Relaxed structures: HfSnS4

In HfSnS4, every S atom was replaced by Se or Te. Each began in the structure of HfSnS4, and the atoms and the lattice relaxed within its symmetry.

HfSnS4 (I-4), relaxed in PBEsol (VASP):
{"group": "I-4", "cell": {"a": 5.652, "c": 10.391}, "sites": [["Hf", "2c", 0, 0.5, 0.25], ["S", "8g", 0.2457, 0.7477, 0.6282], ["Sn", "2a", 0, 0, 0]]}

HfSnSe4 (I-4), relaxed in PBEsol (VASP):
{"group": "I-4", "cell": {"a": 5.781, "c": 10.852}, "sites": [["Hf", "2c", 0, 0.5, 0.25], ["Se", "8g", 0.2269, 0.7473, 0.6302], ["Sn", "2a", 0, 0, 0]]}

HfSnSe4 (I-4), relaxed in LDA (Quantum ESPRESSO):
{"group": "I-4", "cell": {"a": 5.585, "c": 10.929}, "sites": [["Hf", "2c", 0, 0.5, 0.25], ["Se", "8g", 0.2142, 0.7478, 0.6294], ["Sn", "2a", 0, 0, 0]]}

HfSnTe4 (I-4), relaxed in PBEsol (VASP):
{"group": "I-4", "cell": {"a": 6.099, "c": 11.624}, "sites": [["Hf", "2c", 0, 0.5, 0.25], ["Sn", "2a", 0, 0, 0], ["Te", "8g", 0.208, 0.7477, 0.6322]]}

HfSnTe4 (I-4), relaxed in LDA (Quantum ESPRESSO):
{"group": "I-4", "cell": {"a": 5.969, "c": 11.555}, "sites": [["Hf", "2c", 0, 0.5, 0.25], ["Sn", "2a", 0, 0, 0], ["Te", "8g", 0.1986, 0.7491, 0.6312]]}

HfSnSe4 (I-4), held on the lattice of HfSnS4, relaxed in PBEsol (VASP):
{"group": "I-4", "cell": {"a": 5.655, "c": 10.385}, "sites": [["Hf", "2c", 0, 0.5, 0.25], ["Se", "8g", 0.2099, 0.7474, 0.6307], ["Sn", "2a", 0, 0, 0]]}

HfSnSe4 (I-4), held on the lattice of HfSnS4, relaxed in LDA (Quantum ESPRESSO) (doubtful: it relaxed to a cell whose proportions differ from the given one's by over 8%):
{"group": "I-4", "cell": {"a": 5.354, "c": 10.638}, "sites": [["Hf", "2c", 0, 0.5, 0.25], ["Se", "8g", 0.1913, 0.7515, 0.6283], ["Sn", "2a", 0, 0, 0]]}
